In3Ag5 (Amm2)

This crystal was built from Al (P63/mmc) by replacing Al by Ag, then replacing 37.5% of the Ag by In in an ordered pattern.

r2SCAN: meta-GGA DFT (our DFT code), gave the structure
PBEsol: plane-wave DFT (VASP), relaxed for itself
PET-OMat-S: machine-learned potential, relaxed for itself
HSE03: hybrid DFT (our DFT code), relaxed for itself

Computing times, on virtual CPUs of a shared AMD EPYC server
Method | k-points | One run
r2SCAN (our DFT code) | 8×8×8 | 3 min on 1 CPU
PBEsol (VASP) | 8×8×8 | not given
r2SCAN+SOC (our DFT code) | 8×8×8 | 3.3 min on 4 CPUs
HSE06 (our DFT code) | 7×7×7 | 2.1 min on 8 CPUs
HSE03 (our DFT code) | 7×7×7 | 2.2 min on 8 CPUs
PET-OMat-S | n/a | under 1 s on 1 CPU
One run is the wall time to compute the 8-atom cell from scratch, at fixed geometry with those k-points, plus any analysis of its bands, orbitals and charges, which differs between methods.

HSE03 tends to make a metal's bands too wide and its moments too large, so a GGA is often nearer to measurement. HSE03 is the screened hybrid HSE with about the range that was first printed for it, which is shorter than HSE06's. The density of states is a broadened average over interpolated bands, and can be 20% or more from the value at the Fermi level itself.

Property | r2SCAN | PBEsol | PET-OMat-S | HSE03
Formation energy (eV/atom) | −0.035 | −0.047 | −0.033 | n/a
Volume per atom (Å³) | 19.24 | 18.60 | 19.89 | 19.65
Bulk modulus (GPa) | n/a | n/a | 63 | n/a
Density of states within 0.4 eV of E_F (states/eV per atom) | 0.25 | 0.26 | n/a | 0.26

It has no band gap in r2SCAN. It has none in HSE06 or HSE03 either.

At 0 K, PET-OMat-S finds no imaginary vibration in a supercell of 64 atoms. Its r2SCAN energy of mixing from Ag and In in the P63/mmc structure is −44 meV/atom.

The crystal is orthorhombic (Amm2). Its primitive cell in POSCAR format:
In3Ag5
1.0
0 0 4.7435
6.1373 0 0
-3.0686 5.2873 0
In Ag
3 5
Direct
0.25 0.1533 0.3066
0.25 0.6702 0.3405
0.75 0.3446 0.6892
0.25 0.1624 0.8304
0.25 0.668 0.8304
0.75 0.3331 0.1657
0.75 0.8327 0.1657
0.75 0.8357 0.6714